Relaxed structures: ScVO4

In ScVO4, one V atom in 8 was replaced by Ti or Hf. All runs used one cell of 48 atoms, in which the atoms and the lattice relaxed.

ScVO4 (I41/amd), relaxed in r2SCAN+rVV10:
{"group": "I4_1/amd", "origin": 2, "cell": {"a": 6.76, "c": 6.106}, "sites": [["O", "16h", 0, 0.0567, 0.6968], ["Sc", "4b", 0, 0.25, 0.375], ["V", "4a", 0, 0.25, 0.875]]}

Ti substituting for V in ScVO4 (I41/amd), 1 in 8, spin-polarized, relaxed in r2SCAN:
{"group": "I-42m", "cell": {"a": 9.596, "c": 12.319}, "sites": [["O", "8i", 0.0969, 0.0969, 0.4121], ["O", "8i", 0.0989, 0.0989, 0.9024], ["O", "8i", 0.1531, 0.1531, 0.7076], ["O", "8i", 0.154, 0.154, 0.214], ["O", "16j", 0.0956, 0.4027, 0.3382], ["O", "16j", 0.1512, 0.345, 0.0349], ["Sc", "4c", 0, 0.5, 0], ["Sc", "4e", 0, 0, 0.25], ["Sc", "8i", 0.25, 0.25, 0.8725], ["Ti", "2a", 0, 0, 0], ["V", "2b", 0, 0, 0.5], ["V", "4d", 0, 0.5, 0.25], ["V", "8i", 0.2492, 0.2492, 0.1228]]}

Ti substituting for V in ScVO4 (I41/amd), 1 in 8, spin-polarized, relaxed in PBEsol:
{"group": "I-42m", "cell": {"a": 9.579, "c": 12.229}, "sites": [["O", "8i", 0.0974, 0.0974, 0.4118], ["O", "8i", 0.0988, 0.0988, 0.9017], ["O", "8i", 0.1527, 0.1527, 0.7078], ["O", "8i", 0.154, 0.154, 0.2148], ["O", "16j", 0.0958, 0.4023, 0.3387], ["O", "16j", 0.1507, 0.3452, 0.0345], ["Sc", "4c", 0, 0.5, 0], ["Sc", "4e", 0, 0, 0.2493], ["Sc", "8i", 0.2494, 0.2494, 0.8726], ["Ti", "2a", 0, 0, 0], ["V", "2b", 0, 0, 0.5], ["V", "4d", 0, 0.5, 0.25], ["V", "8i", 0.2492, 0.2492, 0.1228]]}

Ti substituting for V in ScVO4 (I41/amd), 1 in 8, spin-polarized, relaxed in HSE06:
{"group": "I-42m", "cell": {"a": 9.588, "c": 12.283}, "sites": [["O", "8i", 0.096, 0.096, 0.4122], ["O", "8i", 0.0986, 0.0986, 0.9028], ["O", "8i", 0.154, 0.154, 0.7074], ["O", "8i", 0.154, 0.154, 0.2134], ["O", "16j", 0.0953, 0.4033, 0.3378], ["O", "16j", 0.152, 0.3445, 0.0351], ["Sc", "4c", 0, 0.5, 0], ["Sc", "4e", 0, 0, 0.2514], ["Sc", "8i", 0.2487, 0.2487, 0.3719], ["Ti", "2a", 0, 0, 0], ["V", "2b", 0, 0, 0.5], ["V", "4d", 0, 0.5, 0.25], ["V", "8i", 0.249, 0.249, 0.1227]]}

Hf substituting for V in ScVO4 (I41/amd), 1 in 8, spin-polarized, relaxed in r2SCAN:
{"group": "I-42m", "cell": {"a": 9.605, "c": 12.441}, "sites": [["Hf", "2a", 0, 0, 0], ["O", "8i", 0.0969, 0.0969, 0.4129], ["O", "8i", 0.1026, 0.1026, 0.8928], ["O", "8i", 0.1524, 0.1524, 0.7005], ["O", "8i", 0.1543, 0.1543, 0.2141], ["O", "16j", 0.0933, 0.4006, 0.3375], ["O", "16j", 0.1481, 0.3424, 0.034], ["Sc", "4c", 0, 0.5, 0], ["Sc", "4e", 0, 0, 0.2541], ["Sc", "8i", 0.2487, 0.2487, 0.3691], ["V", "2b", 0, 0, 0.5], ["V", "4d", 0, 0.5, 0.25], ["V", "8i", 0.248, 0.248, 0.1207]]}

Hf substituting for V in ScVO4 (I41/amd), 1 in 8, spin-polarized, relaxed in PBEsol:
{"group": "I-42m", "cell": {"a": 9.587, "c": 12.355}, "sites": [["Hf", "2a", 0, 0, 0], ["O", "8i", 0.0973, 0.0973, 0.4127], ["O", "8i", 0.1026, 0.1026, 0.8922], ["O", "8i", 0.1519, 0.1519, 0.7005], ["O", "8i", 0.1542, 0.1542, 0.2148], ["O", "16j", 0.0934, 0.4002, 0.338], ["O", "16j", 0.1476, 0.3426, 0.0336], ["Sc", "4c", 0, 0.5, 0], ["Sc", "4e", 0, 0, 0.2539], ["Sc", "8i", 0.2492, 0.2492, 0.3694], ["V", "2b", 0, 0, 0.5], ["V", "4d", 0, 0.5, 0.25], ["V", "8i", 0.2479, 0.2479, 0.1208]]}

Hf substituting for V in ScVO4 (I41/amd), 1 in 8, spin-polarized, relaxed in r2SCAN+rVV10:
{"group": "I-42m", "cell": {"a": 9.578, "c": 12.414}, "sites": [["Hf", "2a", 0, 0, 0], ["O", "8i", 0.0971, 0.0971, 0.4129], ["O", "8i", 0.1026, 0.1026, 0.8925], ["O", "8i", 0.1523, 0.1523, 0.7005], ["O", "8i", 0.1541, 0.1541, 0.2143], ["O", "16j", 0.0932, 0.4003, 0.3376], ["O", "16j", 0.1477, 0.3423, 0.0338], ["Sc", "4c", 0, 0.5, 0], ["Sc", "4e", 0, 0, 0.2541], ["Sc", "8i", 0.2486, 0.2486, 0.3692], ["V", "2b", 0, 0, 0.5], ["V", "4d", 0, 0.5, 0.25], ["V", "8i", 0.2479, 0.2479, 0.1207]]}

Hf substituting for V in ScVO4 (I41/amd), 1 in 8, spin-polarized, relaxed in HSE06:
{"group": "I-42m", "cell": {"a": 9.597, "c": 12.42}, "sites": [["Hf", "2a", 0, 0, 0], ["O", "8i", 0.0961, 0.0961, 0.4132], ["O", "8i", 0.1025, 0.1025, 0.8923], ["O", "8i", 0.1531, 0.1531, 0.6995], ["O", "8i", 0.1545, 0.1545, 0.2136], ["O", "16j", 0.0933, 0.4013, 0.3368], ["O", "16j", 0.1486, 0.3418, 0.0341], ["Sc", "4c", 0, 0.5, 0], ["Sc", "4e", 0, 0, 0.2552], ["Sc", "8i", 0.2473, 0.2473, 0.368], ["V", "2b", 0, 0, 0.5], ["V", "4d", 0, 0.5, 0.25], ["V", "8i", 0.248, 0.248, 0.1203]]}
